Relaxed structures: In2S3

One point defect at a time was put into In2S3: S vacancy (site 1 of 2); In vacancy (site 1 of 2); In vacancy (site 2 of 2). The perfect cell has 40 atoms. Its lattice was held, and the atoms relaxed.

In2S3 (Fddd), relaxed in r2SCAN:
{"group": "Fddd", "origin": 2, "cell": {"a": 7.538, "b": 10.774, "c": 22.729}, "sites": [["In", "16g", 0.125, 0.125, 0.0464], ["In", "16g", 0.125, 0.125, 0.3747], ["S", "16e", 0.1244, 0.375, 0.375], ["S", "32h", 0.1192, 0.3633, 0.2052]]}

A neutral S vacancy (site 1 of 2) in In2S3 (Fddd), 40-atom cell, relaxed in r2SCAN:
39
Lattice="-7.5377 0 0 0 10.7744 0 0 5.3872 -11.3645" pbc="T T T"
In -5.646 8.068 -11.348
In -1.975 8.086 -11.281
In -3.736 5.359 -9.551
In -0.041 10.761 -9.58
S -0.026 13.372 -9.602
S -3.772 7.952 -9.453
S -0.057 8.168 -9.519
S -3.819 13.555 -9.514
In -5.909 13.485 -7.714
S -5.539 5.188 -7.476
S -1.892 5.449 -7.493
In -1.8 8.055 -7.519
S -1.8 10.684 -7.538
S -5.6 10.974 -7.534
S -7.488 2.694 -5.682
In -3.731 5.527 -5.656
S -7.493 8.081 -5.682
S -3.689 8.081 -5.682
In -3.731 10.634 -5.709
In -7.494 10.767 -5.726
In -7.494 5.395 -5.639
S -1.892 10.713 -3.871
S -5.539 10.974 -3.888
S -5.6 5.187 -3.83
S -1.8 5.477 -3.826
In -1.8 8.107 -3.846
In -5.909 2.677 -3.65
S -3.819 2.606 -1.85
S -3.772 8.21 -1.911
S -0.026 2.789 -1.762
In -0.041 5.401 -1.785
S -0.057 7.993 -1.845
In -3.736 10.802 -1.814
In -1.975 8.076 -0.083
S -5.612 0 0
S -1.889 0 0
S -5.701 5.387 0
S -1.915 5.387 0
In -5.646 8.094 -0.017

A neutral S vacancy (site 1 of 2) in In2S3 (Fddd), 40-atom cell, relaxed in PBEsol:
39
Lattice="-7.4893 0 0 0 10.7176 0 0 5.3588 -11.2872" pbc="T T T"
In -5.61 8.026 -11.285
In -1.969 8.044 -11.184
In -3.709 5.329 -9.491
In -0.043 10.708 -9.524
S -0.04 13.307 -9.533
S -3.762 7.914 -9.373
S -0.049 8.124 -9.443
S -3.786 13.472 -9.439
In -5.866 13.417 -7.657
In -1.792 8.012 -7.459
S -1.799 10.634 -7.494
S -5.546 10.912 -7.492
S -5.505 5.173 -7.433
S -1.873 5.408 -7.448
In -3.703 10.581 -5.657
In -7.44 10.709 -5.702
S -7.447 2.679 -5.644
In -7.44 5.367 -5.585
In -3.703 5.495 -5.63
S -7.433 8.038 -5.644
S -3.681 8.038 -5.644
S -5.505 10.904 -3.854
S -5.546 5.164 -3.795
S -1.799 5.442 -3.793
In -1.792 8.065 -3.828
S -1.873 10.668 -3.839
In -5.866 2.66 -3.63
S -3.762 8.162 -1.915
S -3.786 2.604 -1.848
S -0.04 2.769 -1.754
In -0.043 5.369 -1.764
S -0.049 7.952 -1.844
In -3.709 10.747 -1.796
In -1.969 8.033 -0.103
S -5.587 0 0
S -1.857 0 0
S -5.649 5.359 0
S -1.922 5.359 0
In -5.61 8.05 -0.002

A neutral In vacancy (site 1 of 2) in In2S3 (Fddd), 40-atom cell, spin-polarized, relaxed in r2SCAN:
39
Lattice="-7.5377 0 0 0 10.7744 0 0 5.3872 -11.3645" pbc="T T T"
In -1.884 13.468 -11.352
S -5.626 5.383 -11.332
In -5.653 8.081 -11.344
In -1.884 8.081 -11.328
S -5.681 10.778 -11.332
In -5.653 13.468 -11.247
In -3.683 5.312 -9.597
In -0.086 10.849 -9.597
S -0.032 13.373 -9.584
S -3.737 13.563 -9.584
S -3.743 7.902 -9.499
S -0.026 8.26 -9.499
S -5.603 5.254 -7.458
S -1.938 5.51 -7.503
In -1.884 8.081 -7.466
S -1.831 10.652 -7.503
S -5.703 10.907 -7.458
S -7.305 13.415 -5.813
S -4.002 13.521 -5.813
In -7.536 5.324 -5.698
In -3.794 5.464 -5.668
S -0.017 8.046 -5.663
S -3.752 8.115 -5.663
In -7.512 10.697 -5.668
In -3.771 10.838 -5.698
S -1.859 5.435 -3.917
S -1.91 10.726 -3.917
In -5.653 2.694 -3.814
S -5.731 5.264 -3.834
In -1.884 8.081 -3.84
S -5.576 10.898 -3.834
S -0.068 7.936 -1.862
S -3.701 8.226 -1.862
S -3.824 2.574 -1.82
S -7.482 2.814 -1.82
In -7.528 5.384 -1.779
In -3.778 10.778 -1.779
S -1.846 0.068 -0.057
S -1.923 5.319 -0.057

A neutral In vacancy (site 2 of 2) in In2S3 (Fddd), 40-atom cell, relaxed in r2SCAN:
39
Lattice="-7.5377 0 0 0 10.7744 0 0 5.3872 -11.3645" pbc="T T T"
In -5.653 13.468 -11.362
S -1.932 5.388 -11.295
In -1.884 8.081 -11.313
S -1.837 10.774 -11.295
In -1.884 13.468 -11.324
In -3.954 5.465 -9.618
In -7.353 10.697 -9.618
S -3.708 7.977 -9.486
S -0.061 8.185 -9.486
S -7.502 13.283 -9.497
S -3.805 13.653 -9.497
In -1.884 8.081 -7.605
S -5.617 5.257 -7.498
S -1.902 5.465 -7.468
S -1.867 10.697 -7.468
S -5.69 10.905 -7.498
In -5.653 13.468 -7.459
In -3.76 5.398 -5.692
In -0.059 5.365 -5.666
S -3.742 8.085 -5.711
S -0.027 8.076 -5.711
In -3.71 10.796 -5.666
In -0.009 10.764 -5.692
S -7.508 2.679 -5.628
S -3.799 2.709 -5.628
S -5.723 5.279 -3.885
In -1.884 8.081 -3.869
S -5.584 10.883 -3.885
In -5.653 2.694 -3.764
S -1.891 5.52 -3.842
S -1.878 10.641 -3.842
S -3.618 2.516 -1.974
S -0.151 2.871 -1.974
In -7.53 5.384 -1.775
S -0.092 7.947 -1.845
S -3.677 8.215 -1.845
In -3.776 10.778 -1.775
S -5.584 5.504 -0.09
S -5.722 10.657 -0.09

A neutral In vacancy (site 2 of 2) in In2S3 (Fddd), 40-atom cell, relaxed in PBEsol:
39
Lattice="-7.4893 0 0 0 10.7176 0 0 5.3588 -11.2872" pbc="T T T"
In -5.617 13.397 -11.278
In -1.872 13.397 -11.254
S -1.89 5.352 -11.199
In -1.872 8.038 -11.209
S -1.854 10.725 -11.199
In -3.919 5.431 -9.55
In -7.315 10.646 -9.55
S -3.704 7.941 -9.416
S -0.041 8.135 -9.416
S -7.454 13.219 -9.421
S -3.78 13.575 -9.421
In -1.872 8.038 -7.555
S -5.603 5.235 -7.449
S -1.901 5.431 -7.43
S -1.843 10.646 -7.43
S -5.631 10.842 -7.449
In -5.617 13.397 -7.396
In -3.755 5.39 -5.663
S -0.009 8.018 -5.679
S -3.736 8.058 -5.679
In -7.478 10.686 -5.663
S -7.47 2.655 -5.577
S -3.764 2.704 -5.577
In -0.078 5.319 -5.613
In -3.667 10.758 -5.613
In -1.872 8.038 -3.86
S -5.696 5.249 -3.836
S -1.909 5.49 -3.81
S -1.836 10.587 -3.81
S -5.538 10.827 -3.836
In -5.617 2.679 -3.72
S -3.475 2.508 -2.039
S -0.27 2.851 -2.039
S -0.087 7.904 -1.841
S -3.658 8.173 -1.841
In -0.023 5.35 -1.748
In -3.721 10.726 -1.748
S -5.551 5.459 -0.1
S -5.683 10.617 -0.1
